Computed properties of MgZr6Sn (P-6m2)

The starting structure is a calculated one from the Alexandria database (agm005805982).

How was it computed?
Our DFT code relaxed the cell in r2SCAN, with our DFT code's soft PAW datasets, plane waves to 500 eV, Gaussian smearing of 0.1 eV. That geometry also served for AM05 (VASP). A copy was also relaxed with PBEsol (our DFT code) and the machine-learned potential PET-OMat-S.

Computing times, on virtual CPUs of a shared AMD EPYC server
Method | k-points | One run
r2SCAN (our DFT code) | 7×7×8 | 75 s on 1 CPU
PBEsol (our DFT code) | 7×7×8 | 51 s on 1 CPU
AM05 (VASP) | 7×7×8 | not given
rSCAN (VASP) | 7×7×8 | not given
SCAN+rVV10 (VASP) | 7×7×8 | not given
HISS (our DFT code) | 6×6×7 | 77 s on 6 CPUs
HSE06 (our DFT code) | 6×6×7 | 74 s on 6 CPUs
PET-OMat-S | n/a | under 1 s on 1 CPU
One run is the wall time to compute the 8-atom cell from scratch, at fixed geometry with those k-points, plus any analysis of its bands, orbitals and charges, which differs between methods.

The density of states is a broadened average over interpolated bands, and can be 20% or more from the value at the Fermi level itself.

Where are the atoms?
data_MgZr6Sn
_symmetry_space_group_name_H-M 'P-6m2'
_symmetry_Int_Tables_number 187
_cell_length_a 6.33
_cell_length_b 6.33
_cell_length_c 5.167
_cell_angle_alpha 90
_cell_angle_beta 90
_cell_angle_gamma 120
loop_
_atom_site_label
_atom_site_fract_x
_atom_site_fract_y
_atom_site_fract_z
Mg1 0.6667 0.3333 0
Zr1 0.1632 0.3264 0
Zr2 0.5006 0.0012 0.5
Sn1 0 0 0.5

What does the calculation predict?
Formation energy (eV/atom): r2SCAN gives −0.205, PBEsol gives −0.217, PET-OMat-S gives −0.180
Volume per atom (Å³): r2SCAN gives 22.41, PBEsol gives 21.59, PET-OMat-S gives 22.47
Bulk modulus (GPa): r2SCAN gives 94, PBEsol gives 99, PET-OMat-S gives 93
Density of states within 0.4 eV of E_F (states/eV per atom): r2SCAN gives 0.85, PBEsol gives 0.90, AM05 gives 0.94
Shear modulus (GPa): r2SCAN gives 46, PBEsol gives 45, PET-OMat-S gives 38
Debye temperature from elasticity (K): r2SCAN gives 316, PBEsol gives 310, PET-OMat-S gives 288

It has no band gap in r2SCAN, and the states at the Fermi level are mainly Zr d.

What is known of its stability?
At 0 K, PBEsol finds no imaginary vibration at the zone centre.